Relaxed structures: HgZn5Se6

Biaxial strain was applied to HgZn5Se6 in the (001) plane. Positive strain is tensile. Indices refer to the conventional cell of the ordered crystal (Pm). On the cubic axes of the simpler crystal in which Zn and Hg aren't told apart, (001) is of the type {111}. The atoms and the rest of the lattice relaxed, so that the only stress is the imposed one.

HgZn5Se6 (Pm), relaxed in LDA (CP2K):
{"group": "Pm", "cell": {"a": 6.947, "b": 4.001, "c": 9.831, "beta": 90.11}, "sites": [["Hg", "1a", 0.3307, 0, 0.338], ["Se", "1a", 0.3319, 0, 0.6022], ["Se", "1a", 0.6698, 0, 0.9112], ["Se", "1a", 0.9818, 0, 0.2455], ["Se", "1b", 0.1651, 0.5, 0.922], ["Se", "1b", 0.5186, 0.5, 0.2356], ["Se", "1b", 0.8343, 0.5, 0.5815], ["Zn", "1a", 0.6712, 0, 0.665], ["Zn", "1a", 0.9975, 0, 0.9997], ["Zn", "1b", 0.1612, 0.5, 0.6748], ["Zn", "1b", 0.5036, 0.5, 0.9904], ["Zn", "1b", 0.8343, 0.5, 0.3341]]}

HgZn5Se6 (Pm), -1% biaxial strain in the (001) plane, relaxed in r2SCAN (VASP):
{"group": "Pm", "cell": {"a": 6.977, "b": 4.018, "c": 10.045, "beta": 90.11}, "sites": [["Hg", "1a", 0.331, 0, 0.3421], ["Se", "1a", 0.3323, 0, 0.6031], ["Se", "1a", 0.671, 0, 0.9101], ["Se", "1a", 0.982, 0, 0.2446], ["Se", "1b", 0.1652, 0.5, 0.9207], ["Se", "1b", 0.517, 0.5, 0.2334], ["Se", "1b", 0.8341, 0.5, 0.5792], ["Zn", "1a", 0.6729, 0, 0.6664], ["Zn", "1a", 0.9983, 0, 0.0012], ["Zn", "1b", 0.1599, 0.5, 0.6758], ["Zn", "1b", 0.5042, 0.5, 0.9905], ["Zn", "1b", 0.8321, 0.5, 0.3328]]}

HgZn5Se6 (Pm), -1% biaxial strain in the (001) plane, relaxed in PBEsol (VASP):
{"group": "Pm", "cell": {"a": 6.94, "b": 3.998, "c": 9.992, "beta": 90.1}, "sites": [["Hg", "1a", 0.3313, 0, 0.3408], ["Se", "1a", 0.332, 0, 0.6019], ["Se", "1a", 0.67, 0, 0.9102], ["Se", "1a", 0.9824, 0, 0.2445], ["Se", "1b", 0.1648, 0.5, 0.9208], ["Se", "1b", 0.5181, 0.5, 0.2341], ["Se", "1b", 0.8342, 0.5, 0.5799], ["Zn", "1a", 0.6719, 0, 0.6662], ["Zn", "1a", 0.9974, 0, 0.0007], ["Zn", "1b", 0.1603, 0.5, 0.6758], ["Zn", "1b", 0.5034, 0.5, 0.9911], ["Zn", "1b", 0.8339, 0.5, 0.334]]}

HgZn5Se6 (Pm), -1% biaxial strain in the (001) plane, relaxed in LDA (CP2K):
{"group": "Pm", "cell": {"a": 6.878, "b": 3.961, "c": 9.903, "beta": 90.11}, "sites": [["Hg", "1a", 0.3312, 0, 0.3409], ["Se", "1a", 0.3324, 0, 0.602], ["Se", "1a", 0.6702, 0, 0.9102], ["Se", "1a", 0.9823, 0, 0.2447], ["Se", "1b", 0.1645, 0.5, 0.9208], ["Se", "1b", 0.5177, 0.5, 0.2339], ["Se", "1b", 0.8344, 0.5, 0.5797], ["Zn", "1a", 0.6725, 0, 0.6661], ["Zn", "1a", 0.9975, 0, 0.0012], ["Zn", "1b", 0.1605, 0.5, 0.6757], ["Zn", "1b", 0.5032, 0.5, 0.9907], ["Zn", "1b", 0.8335, 0.5, 0.3342]]}

HgZn5Se6 (Pm), +1% biaxial strain in the (001) plane, relaxed in r2SCAN (VASP):
{"group": "Pm", "cell": {"a": 7.118, "b": 4.099, "c": 9.908, "beta": 90.15}, "sites": [["Hg", "1a", 0.3307, 0, 0.3355], ["Se", "1a", 0.3302, 0, 0.6028], ["Se", "1a", 0.6705, 0, 0.912], ["Se", "1a", 0.9815, 0, 0.2464], ["Se", "1b", 0.1663, 0.5, 0.923], ["Se", "1b", 0.5201, 0.5, 0.2368], ["Se", "1b", 0.8329, 0.5, 0.5826], ["Zn", "1a", 0.6685, 0, 0.6643], ["Zn", "1a", 0.9986, 0, 0.9987], ["Zn", "1b", 0.1602, 0.5, 0.6741], ["Zn", "1b", 0.5053, 0.5, 0.9903], ["Zn", "1b", 0.8351, 0.5, 0.3335]]}

HgZn5Se6 (Pm), +1% biaxial strain in the (001) plane, relaxed in PBEsol (VASP):
{"group": "Pm", "cell": {"a": 7.08, "b": 4.079, "c": 9.851, "beta": 90.1}, "sites": [["Hg", "1a", 0.3301, 0, 0.3355], ["Se", "1a", 0.332, 0, 0.6025], ["Se", "1a", 0.6698, 0, 0.9124], ["Se", "1a", 0.9813, 0, 0.2466], ["Se", "1b", 0.1656, 0.5, 0.923], ["Se", "1b", 0.5187, 0.5, 0.2369], ["Se", "1b", 0.8344, 0.5, 0.5828], ["Zn", "1a", 0.6705, 0, 0.6645], ["Zn", "1a", 0.9977, 0, 0.9987], ["Zn", "1b", 0.1621, 0.5, 0.6738], ["Zn", "1b", 0.5039, 0.5, 0.9899], ["Zn", "1b", 0.8339, 0.5, 0.3335]]}

HgZn5Se6 (Pm), +1% biaxial strain in the (001) plane, relaxed in LDA (CP2K):
{"group": "Pm", "cell": {"a": 7.017, "b": 4.041, "c": 9.76, "beta": 90.12}, "sites": [["Hg", "1a", 0.3304, 0, 0.3356], ["Se", "1a", 0.3313, 0, 0.6026], ["Se", "1a", 0.67, 0, 0.9124], ["Se", "1a", 0.9817, 0, 0.2464], ["Se", "1b", 0.1659, 0.5, 0.923], ["Se", "1b", 0.519, 0.5, 0.2371], ["Se", "1b", 0.8338, 0.5, 0.5829], ["Zn", "1a", 0.6698, 0, 0.6642], ["Zn", "1a", 0.9982, 0, 0.9984], ["Zn", "1b", 0.1612, 0.5, 0.6737], ["Zn", "1b", 0.5042, 0.5, 0.99], ["Zn", "1b", 0.8347, 0.5, 0.3335]]}

HgZn5Se6 (Pm), +2% biaxial strain in the (001) plane, relaxed in r2SCAN (VASP):
{"group": "Pm", "cell": {"a": 7.188, "b": 4.14, "c": 9.843, "beta": 90.15}, "sites": [["Hg", "1a", 0.3311, 0, 0.3332], ["Se", "1a", 0.3297, 0, 0.6031], ["Se", "1a", 0.6702, 0, 0.9125], ["Se", "1a", 0.9819, 0, 0.2474], ["Se", "1b", 0.1662, 0.5, 0.9244], ["Se", "1b", 0.5209, 0.5, 0.238], ["Se", "1b", 0.8328, 0.5, 0.5836], ["Zn", "1a", 0.6677, 0, 0.6628], ["Zn", "1a", 0.998, 0, 0.9981], ["Zn", "1b", 0.1602, 0.5, 0.674], ["Zn", "1b", 0.5055, 0.5, 0.9898], ["Zn", "1b", 0.8359, 0.5, 0.3331]]}

HgZn5Se6 (Pm), +2% biaxial strain in the (001) plane, relaxed in PBEsol (VASP):
{"group": "Pm", "cell": {"a": 7.15, "b": 4.119, "c": 9.783, "beta": 90.1}, "sites": [["Hg", "1a", 0.3298, 0, 0.3334], ["Se", "1a", 0.3321, 0, 0.6029], ["Se", "1a", 0.6695, 0, 0.9135], ["Se", "1a", 0.9811, 0, 0.2475], ["Se", "1b", 0.1657, 0.5, 0.9239], ["Se", "1b", 0.5187, 0.5, 0.2382], ["Se", "1b", 0.8345, 0.5, 0.584], ["Zn", "1a", 0.6702, 0, 0.6637], ["Zn", "1a", 0.9978, 0, 0.9977], ["Zn", "1b", 0.1628, 0.5, 0.6728], ["Zn", "1b", 0.5038, 0.5, 0.9894], ["Zn", "1b", 0.8339, 0.5, 0.3329]]}

HgZn5Se6 (Pm), +2% biaxial strain in the (001) plane, relaxed in LDA (CP2K):
{"group": "Pm", "cell": {"a": 7.086, "b": 4.081, "c": 9.693, "beta": 90.11}, "sites": [["Hg", "1a", 0.3297, 0, 0.3333], ["Se", "1a", 0.332, 0, 0.603], ["Se", "1a", 0.6694, 0, 0.9135], ["Se", "1a", 0.9812, 0, 0.2474], ["Se", "1b", 0.1658, 0.5, 0.924], ["Se", "1b", 0.5189, 0.5, 0.2385], ["Se", "1b", 0.8344, 0.5, 0.5842], ["Zn", "1a", 0.67, 0, 0.6635], ["Zn", "1a", 0.9977, 0, 0.9974], ["Zn", "1b", 0.1628, 0.5, 0.6726], ["Zn", "1b", 0.5038, 0.5, 0.9896], ["Zn", "1b", 0.8345, 0.5, 0.3331]]}

HgZn5Se6 (Pm), +2% biaxial strain in the (001) plane, other dimensions held, relaxed in r2SCAN (VASP):
{"group": "Pm", "cell": {"a": 7.188, "b": 4.14, "c": 9.975, "beta": 90.13}, "sites": [["Hg", "1a", 0.3313, 0, 0.3349], ["Se", "1a", 0.3301, 0, 0.6024], ["Se", "1a", 0.6702, 0, 0.9123], ["Se", "1a", 0.9822, 0, 0.2465], ["Se", "1b", 0.1661, 0.5, 0.9229], ["Se", "1b", 0.5203, 0.5, 0.2371], ["Se", "1b", 0.8327, 0.5, 0.5827], ["Zn", "1a", 0.668, 0, 0.6646], ["Zn", "1a", 0.9983, 0, 0.9987], ["Zn", "1b", 0.1603, 0.5, 0.6741], ["Zn", "1b", 0.5052, 0.5, 0.9906], ["Zn", "1b", 0.8353, 0.5, 0.3332]]}

HgZn5Se6 (Pm), +2% biaxial strain in the (001) plane, other dimensions held, relaxed in PBEsol (VASP):
{"group": "Pm", "cell": {"a": 7.15, "b": 4.119, "c": 9.921, "beta": 90.11}, "sites": [["Hg", "1a", 0.3303, 0, 0.3348], ["Se", "1a", 0.332, 0, 0.6019], ["Se", "1a", 0.6696, 0, 0.9127], ["Se", "1a", 0.9816, 0, 0.2468], ["Se", "1b", 0.1656, 0.5, 0.9228], ["Se", "1b", 0.5185, 0.5, 0.2374], ["Se", "1b", 0.8344, 0.5, 0.583], ["Zn", "1a", 0.6703, 0, 0.6648], ["Zn", "1a", 0.9977, 0, 0.9987], ["Zn", "1b", 0.1626, 0.5, 0.6736], ["Zn", "1b", 0.5038, 0.5, 0.9904], ["Zn", "1b", 0.8337, 0.5, 0.3332]]}

HgZn5Se6 (Pm), +2% biaxial strain in the (001) plane, other dimensions held, relaxed in LDA (CP2K):
{"group": "Pm", "cell": {"a": 7.086, "b": 4.081, "c": 9.83, "beta": 90.11}, "sites": [["Hg", "1a", 0.3304, 0, 0.3348], ["Se", "1a", 0.3313, 0, 0.602], ["Se", "1a", 0.6698, 0, 0.9126], ["Se", "1a", 0.9819, 0, 0.2466], ["Se", "1b", 0.166, 0.5, 0.9229], ["Se", "1b", 0.5188, 0.5, 0.2377], ["Se", "1b", 0.8338, 0.5, 0.5831], ["Zn", "1a", 0.6694, 0, 0.6643], ["Zn", "1a", 0.998, 0, 0.9983], ["Zn", "1b", 0.1618, 0.5, 0.6736], ["Zn", "1b", 0.5042, 0.5, 0.9905], ["Zn", "1b", 0.8345, 0.5, 0.3335]]}
